Relaxed structures: Na4Au2SbAs

Biaxial strain was applied to Na4Au2SbAs in the (100) plane. Positive strain is tensile. Indices refer to the conventional cell of the ordered crystal (Amm2). The atoms and the rest of the lattice relaxed, so that the only stress is the imposed one.

Na4Au2SbAs (Amm2), -1.5% biaxial strain in the (100) plane, relaxed in PBE (VASP):
{"group": "Amm2", "cell": {"a": 6.026, "b": 9.022, "c": 7.205}, "sites": [["As", "2a", 0, 0, 0.2049], ["Au", "4c", 0.2466, 0, 0.4882], ["Na", "4d", 0, 0.1843, 0.845], ["Na", "4e", 0.5, 0.1763, 0.167], ["Sb", "2b", 0.5, 0, 0.7947]]}

Na4Au2SbAs (Amm2), -0.75% biaxial strain in the (100) plane, relaxed in PBE (VASP):
{"group": "Amm2", "cell": {"a": 5.986, "b": 9.091, "c": 7.26}, "sites": [["As", "2b", 0.5, 0, 0.2058], ["Au", "4c", 0.2527, 0, 0.4878], ["Na", "4d", 0, 0.1762, 0.1664], ["Na", "4e", 0.5, 0.1843, 0.8458], ["Sb", "2a", 0, 0, 0.7942]]}

Na4Au2SbAs (Amm2), +0.75% biaxial strain in the (100) plane, relaxed in PBE (VASP):
{"group": "Amm2", "cell": {"a": 5.912, "b": 9.228, "c": 7.369}, "sites": [["As", "2a", 0, 0, 0.2075], ["Au", "4c", 0.2484, 0, 0.4871], ["Na", "4d", 0, 0.1843, 0.8478], ["Na", "4e", 0.5, 0.176, 0.165], ["Sb", "2b", 0.5, 0, 0.7928]]}

Na4Au2SbAs (Amm2), +1.5% biaxial strain in the (100) plane, relaxed in PBE (VASP):
{"group": "Amm2", "cell": {"a": 5.88, "b": 9.297, "c": 7.424}, "sites": [["As", "2a", 0, 0, 0.2084], ["Au", "4c", 0.2488, 0, 0.4868], ["Na", "4d", 0, 0.1841, 0.8485], ["Na", "4e", 0.5, 0.1757, 0.1647], ["Sb", "2b", 0.5, 0, 0.7919]]}

Na4Au2SbAs (Amm2), +1.5% biaxial strain in the (100) plane, other dimensions held, relaxed in PBE (VASP):
{"group": "Amm2", "cell": {"a": 5.947, "b": 9.297, "c": 7.424}, "sites": [["As", "2a", 0, 0, 0.2099], ["Au", "4c", 0.2485, 0, 0.4868], ["Na", "4d", 0, 0.1842, 0.8483], ["Na", "4e", 0.5, 0.1758, 0.1648], ["Sb", "2b", 0.5, 0, 0.7902]]}
